Relaxed structures: LaSeCl

In LaSeCl, every La atom was replaced by Sc, Y or Lu. Each began in the structure of LaSeCl, and the atoms and the lattice relaxed within its symmetry.

LaSeCl (F-43m), relaxed in PBEsol (VASP):
{"group": "F-43m", "cell": {"a": 6.929}, "sites": [["Cl", "4d", 0.25, 0.25, 0.75], ["La", "4a", 0, 0, 0], ["Se", "4c", 0.25, 0.25, 0.25]]}

LaSeCl (F-43m), relaxed in r2SCAN (VASP):
{"group": "F-43m", "cell": {"a": 7.024}, "sites": [["Cl", "4d", 0.25, 0.25, 0.75], ["La", "4a", 0, 0, 0], ["Se", "4c", 0.25, 0.25, 0.25]]}

LaSeCl (F-43m), relaxed in vdW-DF-C09 (SIESTA):
{"group": "F-43m", "cell": {"a": 6.946}, "sites": [["Cl", "4d", 0.25, 0.25, 0.75], ["La", "4a", 0, 0, 0], ["Se", "4c", 0.25, 0.25, 0.25]]}

ScSeCl (F-43m), unstable to distortion according to a learned potential, relaxed in PBEsol (VASP):
{"group": "F-43m", "cell": {"a": 6.41}, "sites": [["Cl", "4d", 0.25, 0.25, 0.75], ["Sc", "4a", 0, 0, 0], ["Se", "4c", 0.25, 0.25, 0.25]]}

ScSeCl (F-43m), unstable to distortion according to a learned potential, relaxed in r2SCAN (VASP):
{"group": "F-43m", "cell": {"a": 6.48}, "sites": [["Cl", "4d", 0.25, 0.25, 0.75], ["Sc", "4a", 0, 0, 0], ["Se", "4c", 0.25, 0.25, 0.25]]}

ScSeCl (F-43m), unstable to distortion according to a learned potential, relaxed in rSCAN (GPAW):
{"group": "F-43m", "cell": {"a": 6.464}, "sites": [["Cl", "4d", 0.25, 0.25, 0.75], ["Sc", "4a", 0, 0, 0], ["Se", "4c", 0.25, 0.25, 0.25]]}

ScSeCl (F-43m), unstable to distortion according to a learned potential, relaxed in vdW-DF-C09 (SIESTA):
{"group": "F-43m", "cell": {"a": 6.412}, "sites": [["Cl", "4d", 0.25, 0.25, 0.75], ["Sc", "4a", 0, 0, 0], ["Se", "4c", 0.25, 0.25, 0.25]]}

YSeCl (F-43m), relaxed in PBEsol (VASP):
{"group": "F-43m", "cell": {"a": 6.674}, "sites": [["Cl", "4d", 0.25, 0.25, 0.75], ["Se", "4c", 0.25, 0.25, 0.25], ["Y", "4a", 0, 0, 0]]}

YSeCl (F-43m), relaxed in r2SCAN (VASP):
{"group": "F-43m", "cell": {"a": 6.749}, "sites": [["Cl", "4d", 0.25, 0.25, 0.75], ["Se", "4c", 0.25, 0.25, 0.25], ["Y", "4a", 0, 0, 0]]}

YSeCl (F-43m), relaxed in rSCAN (GPAW):
{"group": "F-43m", "cell": {"a": 6.735}, "sites": [["Cl", "4d", 0.25, 0.25, 0.75], ["Se", "4c", 0.25, 0.25, 0.25], ["Y", "4a", 0, 0, 0]]}

YSeCl (F-43m), relaxed in vdW-DF-C09 (SIESTA):
{"group": "F-43m", "cell": {"a": 6.672}, "sites": [["Cl", "4d", 0.25, 0.25, 0.75], ["Se", "4c", 0.25, 0.25, 0.25], ["Y", "4a", 0, 0, 0]]}

LuSeCl (F-43m), unstable to distortion according to a learned potential, relaxed in PBEsol (VASP):
{"group": "F-43m", "cell": {"a": 6.59}, "sites": [["Cl", "4d", 0.25, 0.25, 0.75], ["Lu", "4a", 0, 0, 0], ["Se", "4c", 0.25, 0.25, 0.25]]}

LuSeCl (F-43m), unstable to distortion according to a learned potential, relaxed in r2SCAN (VASP):
{"group": "F-43m", "cell": {"a": 6.654}, "sites": [["Cl", "4d", 0.25, 0.25, 0.75], ["Lu", "4a", 0, 0, 0], ["Se", "4c", 0.25, 0.25, 0.25]]}

LuSeCl (F-43m), unstable to distortion according to a learned potential, relaxed in rSCAN (GPAW):
{"group": "F-43m", "cell": {"a": 6.639}, "sites": [["Cl", "4d", 0.25, 0.25, 0.75], ["Lu", "4a", 0, 0, 0], ["Se", "4c", 0.25, 0.25, 0.25]]}

LuSeCl (F-43m), unstable to distortion according to a learned potential, relaxed in vdW-DF-C09 (SIESTA):
{"group": "F-43m", "cell": {"a": 6.591}, "sites": [["Cl", "4d", 0.25, 0.25, 0.75], ["Lu", "4a", 0, 0, 0], ["Se", "4c", 0.25, 0.25, 0.25]]}

YSeCl (F-43m), held on the lattice of LaSeCl, relaxed in HSE06 (VASP):
{"group": "F-43m", "cell": {"a": 7.013}, "sites": [["Cl", "4d", 0.25, 0.25, 0.75], ["Se", "4c", 0.25, 0.25, 0.25], ["Y", "4a", 0, 0, 0]]}

YSeCl (F-43m), held on the lattice of LaSeCl, relaxed in PBEsol (VASP):
{"group": "F-43m", "cell": {"a": 6.929}, "sites": [["Cl", "4d", 0.25, 0.25, 0.75], ["Se", "4c", 0.25, 0.25, 0.25], ["Y", "4a", 0, 0, 0]]}

YSeCl (F-43m), held on the lattice of LaSeCl, relaxed in r2SCAN (VASP):
{"group": "F-43m", "cell": {"a": 7.025}, "sites": [["Cl", "4d", 0.25, 0.25, 0.75], ["Se", "4c", 0.25, 0.25, 0.25], ["Y", "4a", 0, 0, 0]]}

YSeCl (F-43m), held on the lattice of LaSeCl, relaxed in rSCAN (GPAW):
{"group": "F-43m", "cell": {"a": 7.022}, "sites": [["Cl", "4d", 0.25, 0.25, 0.75], ["Se", "4c", 0.25, 0.25, 0.25], ["Y", "4a", 0, 0, 0]]}

YSeCl (F-43m), held on the lattice of LaSeCl, relaxed in vdW-DF-C09 (SIESTA):
{"group": "F-43m", "cell": {"a": 6.946}, "sites": [["Cl", "4d", 0.25, 0.25, 0.75], ["Se", "4c", 0.25, 0.25, 0.25], ["Y", "4a", 0, 0, 0]]}
